Relaxed structures: HfTi4N5

Films of HfTi4N5 with (001) faces were cut to different thicknesses. Each has the bulk's composition, and bare surfaces. Indices refer to the conventional cell of the ordered crystal (Immm). On the cubic axes of the simpler crystal in which Ti and Hf aren't told apart, (001) is of the type {110}. The in-plane lattice was held at the bulk's, and all atoms relaxed.

HfTi4N5 (Immm), relaxed in PBEsol (Quantum ESPRESSO):
{"group": "Immm", "cell": {"a": 3.021, "b": 4.279, "c": 15.117}, "sites": [["Hf", "2c", 0, 0, 0.5], ["N", "2b", 0, 0.5, 0.5], ["N", "4j", 0, 0.5, 0.1046], ["N", "4j", 0, 0.5, 0.2996], ["Ti", "4i", 0, 0, 0.1043], ["Ti", "4i", 0, 0, 0.2976]]}

The (001) surface of HfTi4N5 (Immm), 7.6 Å film, relaxed in PBEsol (Quantum ESPRESSO):
10
Lattice="4.2787 0 0 0 3.0208 0 0 0 19.1175" pbc="T T F"
N 2.139 0 6.555
Ti 0 0 6.678
Ti 2.139 1.51 7.859
N 0 1.51 7.952
Hf 0 0 9.559
N 2.139 0 9.559
N 0 1.51 11.165
Ti 2.139 1.51 11.259
Ti 0 0 12.439
N 2.139 0 12.562

The (001) surface of HfTi4N5 (Immm), 15.1 Å film, relaxed in PBEsol (Quantum ESPRESSO):
20
Lattice="4.2787 0 0 0 3.0208 0 0 0 26.6755" pbc="T T F"
N 2.139 0 6.55
Ti 0 0 6.662
Ti 2.139 1.51 7.862
N 0 1.51 7.955
Hf 0 0 9.544
N 2.139 0 9.576
N 0 1.51 11.137
Ti 2.139 1.51 11.15
Ti 0 0 12.636
N 2.139 0 12.586
Ti 2.139 1.51 14.04
N 0 1.51 14.09
Ti 0 0 15.526
N 2.139 0 15.538
N 0 1.51 17.1
Hf 2.139 1.51 17.132
N 2.139 0 18.72
Ti 0 0 18.814
Ti 2.139 1.51 20.013
N 0 1.51 20.126

The (001) surface of HfTi4N5 (Immm), 22.7 Å film, relaxed in PBEsol (Quantum ESPRESSO):
30
Lattice="4.2787 0 0 0 3.0208 0 0 0 34.2334" pbc="T T F"
N 2.139 0 6.556
Ti 0 0 6.67
Ti 2.139 1.51 7.867
N 0 1.51 7.96
Hf 0 0 9.552
N 2.139 0 9.58
N 0 1.51 11.145
Ti 2.139 1.51 11.159
Ti 0 0 12.634
N 2.139 0 12.589
Ti 2.139 1.51 14.044
N 0 1.51 14.09
Ti 0 0 15.548
N 2.139 0 15.542
N 0 1.51 17.117
Hf 2.139 1.51 17.117
Ti 0 0 18.686
N 2.139 0 18.692
N 0 1.51 20.143
Ti 2.139 1.51 20.189
Ti 0 0 21.6
N 2.139 0 21.645
N 0 1.51 23.088
Ti 2.139 1.51 23.074
Hf 0 0 24.682
N 2.139 0 24.653
N 0 1.51 26.273
Ti 2.139 1.51 26.366
Ti 0 0 27.563
N 2.139 0 27.678
